Ba2LaAcO4Br2 (Amm2)

This crystal was built from BaAcO2I (I4mm) by replacing 50% of the Ac by La in an ordered pattern, then replacing I by Br.

How was it computed?
r2SCAN: meta-GGA DFT (VASP), gave the structure
HSE06: hybrid DFT (VASP), relaxed for itself
PBEsol: plane-wave DFT (VASP), relaxed for itself

Computing times, on virtual CPUs of a shared AMD EPYC server
Method | k-points | One run
r2SCAN (VASP) | 4×5×5 | 3.2 min on 6 CPUs
PBEsol (VASP) | 4×5×5 | 4.2 min on 2 CPUs
r2SCAN+rVV10 (VASP) | 4×5×5 | 4.3 min on 16 CPUs
TASK (VASP) | 4×5×5 | 6 min on 2 CPUs
HSE06 (VASP) | 2×2×2 | 6.5 min on 4 CPUs
B3LYP (VASP) | 2×3×3 | 3.8 min on 12 CPUs
One run is the wall time to compute the 10-atom cell from scratch, at fixed geometry with those k-points, plus any analysis of its bands, orbitals and charges, which differs between methods. Semilocal runs correct the energies, forces and stresses of HSE06 (VASP) for a coarse k-mesh, and a single run's time leaves them out.

A machine-learned potential finds that this structure, once disturbed, distorts and gains at least 28 meV per atom. Spin-orbit coupling is left out of the properties listed below, though the crystal holds Ac. The formation energy's elemental references include the Br2 molecule. Optical values are for the mean permittivity over polarisations, from direct transitions, broadened by 0.1 eV or more, and lack excitons, local fields and phonons. They have a k-mesh of their own (6×8×8), which can leave them a few per cent off. The onset of absorption is not the band gap. In tests on known crystals, it was typically 23% too low in PBEsol and 8% too low in r2SCAN. The HSE06 k-mesh is coarse, which can put its gap about 0.1 eV off.

What does the calculation predict?
Method | Band gap (eV) | Formation energy (eV/atom) | Volume per atom (Å³) | Onset of strong absorption (10 per μm), in eV
r2SCAN | 3.66 | −3.223 | 24.80 | 5.18
HSE06 | 4.42 | −3.051 | 25.09 | n/a
PBEsol | 3.13 | −2.993 | 23.86 | 4.59

In r2SCAN the gap is nearly direct; the valence edge is mainly O p.

What is known of its stability?
At 0 K, the machine-learned potential MACE-MPA-0 finds it unstable against strain.

Where are the atoms?
The crystal is orthorhombic (Amm2). Its primitive cell in POSCAR format:
Ba2LaAcO4Br2
1.0
-4.245 4.245 0
-4.2449 -4.2449 0
2.1225 2.1225 6.8808
O Br Ba La Ac
4 2 2 1 1
Direct
0.7523 0.6513 0.8073
0.2477 0.1559 0.8073
0.7523 0.1559 0.8073
0.2477 0.6513 0.8073
0.5 0.1671 0.3342
0 0.6674 0.3347
0 0.0072 0.0144
0.5 0.5065 0.013
0 0.3336 0.6672
0.5 0.8245 0.6489